Computed properties of LuNbS4 (P2/c)

LuNbS4 was built from LaNbO4 (P2/c) by replacing O by S, then replacing La by Lu.

Method
Our DFT code relaxed the cell in HSE06, with our DFT code's soft PAW datasets, plane waves to 420 eV, Gaussian smearing of 0.02 eV. A copy was also relaxed with r2SCAN (our DFT code), r2SCAN+SOC (our DFT code) and the machine-learned potential PET-MAD-S 1.6.

Computing times, on virtual CPUs of a shared AMD EPYC server
Method | k-points | One run
HSE06 (our DFT code) | 4×4×4 | 1.7 min on 2 CPUs
r2SCAN (our DFT code) | 4×4×4 | 65 s on 1 CPU
r2SCAN+SOC (our DFT code) | 4×4×4 | 1.7 min on 2 CPUs
OFR2 (VASP) | 4×4×4 | not given
sX-LDA (VASP) | 3×2×2 | not given
PET-MAD-S 1.6 | n/a | under 1 s on 1 CPU
One run is the wall time to compute the 12-atom cell from scratch, at fixed geometry with those k-points, plus any analysis of its bands, orbitals and charges, which differs between methods.

The formation energy's elemental references include the S8 molecule.

Properties
Property | HSE06 | r2SCAN | r2SCAN+SOC | PET-MAD-S 1.6
Band gap (eV) | 1.39 | 0.89 | 0.88 | n/a
Formation energy (eV/atom) | −1.415 | −1.506 | −1.503 | −1.519
Volume per atom (Å³) | 21.11 | 21.15 | 21.13 | 21.12
Bulk modulus (GPa) | n/a | n/a | n/a | 81
Harmonic-mean electron mass (m_e) | n/a | 1.127 | n/a | n/a
Harmonic-mean hole mass (m_e) | n/a | 0.46 | n/a | n/a

In HSE06 the gap is indirect.

Stability
At 0 K, HSE06 finds no imaginary vibration at the zone centre.

Structure
The crystal is monoclinic (P2/c). Its primitive cell in POSCAR format:
LuNbS4
1.0
6.1732 0 -0.4131
0 6.5518 0
-1.0897 0 6.3351
S Nb Lu
8 2 2
Direct
0.2333 0.0786 0.1252
0.7667 0.9214 0.8748
0.7667 0.0786 0.3748
0.2333 0.9214 0.6252
0.2591 0.4337 0.489
0.7409 0.5663 0.511
0.7409 0.4337 0.011
0.2591 0.5663 0.989
0.5 0.6785 0.75
0.5 0.3215 0.25
0 0.248 0.75
0 0.752 0.25

Lu has 8 S at 2.74 to 2.85 Å; Nb has 6 S at 2.30 to 2.54 Å.